Relaxed structures: SnGe6SeTe6

In SnGe6SeTe6, every Ge atom was replaced by Zn, Cd or Pb. Each began in the structure of SnGe6SeTe6, and the atoms and the lattice relaxed within its symmetry.

SnCd6SeTe6 (Cm), held on the lattice of SnGe6SeTe6, relaxed in PBE (VASP) (doubtful: the result may have an error that comes from the set-up or the analysis):
{"group": "Cm", "cell": {"a": 7.688, "b": 4.235, "c": 24.507, "beta": 97.78}, "sites": [["Cd", "2a", 0.059, 0.5, 0.7071], ["Cd", "2a", 0.1381, 0, 0.4328], ["Cd", "2a", 0.1987, 0.5, 0.1485], ["Cd", "2a", 0.3543, 0.5, 0.5659], ["Cd", "2a", 0.4074, 0, 0.2886], ["Cd", "2a", 0.4857, 0.5, 0.0079], ["Se", "2a", 0.4322, 0, 0.5022], ["Sn", "2a", 0.2729, 0, 0.8572], ["Te", "2a", 0.0561, 0, 0.2191], ["Te", "2a", 0.1327, 0.5, 0.9331], ["Te", "2a", 0.2035, 0, 0.639], ["Te", "2a", 0.3167, 0.5, 0.3638], ["Te", "2a", 0.338, 0, 0.0752], ["Te", "2a", 0.4158, 0.5, 0.7805]]}
